Tetragonal WPt2Ni from first principles

This crystal was derived from TaPt2Ni (I4/mmm) by replacing Ta by W.

The geometry is from r2SCAN (our DFT code, 500 eV cutoff) under symmetry constraints. Values from PBEsol (our DFT code) follow a separate relaxation.

Computing times, on virtual CPUs of a shared AMD EPYC server
Method | k-points | One run
r2SCAN (our DFT code) | 14×14×14 | 71 s on 1 CPU
PBEsol (our DFT code) | 14×14×14 | 37 s on 1 CPU
TPSS (VASP) | 14×14×14 | not given
HSE06 (our DFT code) | 11×11×11 | 33 s on 8 CPUs
HISS (our DFT code) | 11×11×11 | 42 s on 8 CPUs
One run is the wall time to compute the 4-atom cell from scratch, at fixed geometry with those k-points, plus any analysis of its bands, orbitals and charges, which differs between methods.

The properties listed below are for a state with no moment on Ni. The plasma energy is the unscreened one, from the bands' slopes on the Fermi surface, which was sampled on a fine grid of its own, and not on the k-mesh. It is not the plasmon's energy, which is shifted by transitions between bands. Among metals that have been measured, Drude fits to optical data mostly come within 10% of such values for simple and noble metals. They are up to about 40% lower for transition metals and their compounds, and lower still for strongly correlated ones. The mean over directions is a root mean square. Spin-orbit coupling can matter with Pt and W: in tests on metals with 5d elements, it lowered the plasma energy by 5% typically and 17% at most. The resistivity is only the part that phonons cause in a perfect, ordered crystal, by the Boltzmann equation with harmonic phonons and no thermal expansion. In tests, half of 74 compounds measured 1.1 to 2 times r2SCAN's value, or 1.2 to 2.1 times PBEsol's, in part from their defects. A quarter measured more, carbides often several times as much, and a few about a third less than was computed. Spin-orbit coupling is left out, and can matter with Pt or W: in tests with Ta, W, Re, Ir and Pt, leaving it out put the resistivity 4 to 36% low. The mean over directions is the inverse of the mean conductivity, and is near a polycrystal's value.

The crystal is tetragonal (I4/mmm). Its primitive cell in POSCAR format:
WPt2Ni
1.0
-1.9031 1.9031 3.8806
1.9031 -1.9031 3.8806
1.9031 1.9031 -3.8806
Ni W Pt
1 1 2
Direct
0.5 0.5 0
0 0 0
0.75 0.25 0.5
0.25 0.75 0.5

Method | Formation energy (eV/atom) | Volume per atom (Å³) | Resistivity from phonons at 300 K (mean over directions), in μΩ cm | Drude plasma energy (mean over directions), in eV
r2SCAN | −0.241 | 14.05 | 22.0 | 4.34
PBEsol | −0.278 | 13.89 | 22.2 | 4.24

It has no band gap in r2SCAN, and the states at the Fermi level are mainly W d, Pt d and Ni d. It has none in HSE06 or HISS either.

At 0 K, r2SCAN finds no imaginary vibration in a supercell of 500 atoms.